PtZrSe3Te (P3m1)

This crystal was derived from HfZrSe3Te (P3m1; itself made from HfSe2 by substitution) by replacing Hf by Pt.

r2SCAN+rVV10: meta-GGA DFT (our DFT code), gave the structure
rVV10: plane-wave DFT (our DFT code), relaxed for itself
LDA: plane-wave DFT (GPAW), relaxed for itself
vdW-DF3-opt2: plane-wave DFT (Quantum ESPRESSO), relaxed for itself

Computing times, on virtual CPUs of a shared AMD EPYC server
Method | k-points | One run
r2SCAN+rVV10 (our DFT code) | 11×11×3 | 62 s on 1 CPU
r2SCAN+rVV10 (VASP) | 11×11×3 | not given
rVV10 (our DFT code) | 11×11×3 | 45 s on 1 CPU
LDA (GPAW) | 11×11×3 | not given
vdW-DF3-opt2 (Quantum ESPRESSO) | 11×11×3 | not given
r2SCAN+rVV10 (our DFT code, second run) | 11×11×3 | 73 s on 1 CPU
HSE06 (our DFT code) | 9×9×3 | 56 s on 6 CPUs
One run is the wall time to compute the 6-atom cell from scratch, at fixed geometry with those k-points, plus any analysis of its bands, orbitals and charges, which differs between methods.

vdW-DF3-opt2 is a nonlocal van der Waals functional of the third generation, whose exchange and kernel were fitted together to molecular dimers. The density of states is a broadened average over interpolated bands, and can be 20% or more from the value at the Fermi level itself.

{"space_group": "P3m1 (No. 156)", "abc_angstrom": [3.787, 3.787, 11.871], "angles": [90, 90, 120], "sites": [["Se", "1c", 0.6667, 0.3333, 0.3559], ["Se", "1b", 0.3333, 0.6667, 0.1117], ["Se", "1c", 0.6667, 0.3333, 0.8981], ["Zr", "1a", 0, 0, 0.4848], ["Te", "1b", 0.3333, 0.6667, 0.6447], ["Pt", "1a", 0, 0, 0.0047]]}

Property | Method and value
Formation energy (eV/atom) | r2SCAN+rVV10 gives −0.865, rVV10 gives −0.706, LDA gives −0.769, vdW-DF3-opt2 gives −0.747
Volume per atom (Å³) | r2SCAN+rVV10 gives 24.57, rVV10 gives 25.18, LDA gives 22.29, vdW-DF3-opt2 gives 23.97
Bulk modulus (GPa) | rVV10 gives 40
Density of states at E_F (states/eV per atom) | r2SCAN+rVV10 gives 0.14, rVV10 gives 0.20, LDA gives 0.23, vdW-DF3-opt2 gives 0.21
Shear modulus (GPa) | rVV10 gives 24
Highest phonon at Γ (cm⁻¹) | r2SCAN+rVV10 gives 253, rVV10 gives 232

It has no band gap in r2SCAN+rVV10, and the states at the Fermi level are mainly Zr d and Se p. It has none in HSE06 either.

At 0 K, r2SCAN+rVV10 finds no imaginary vibration at the zone centre.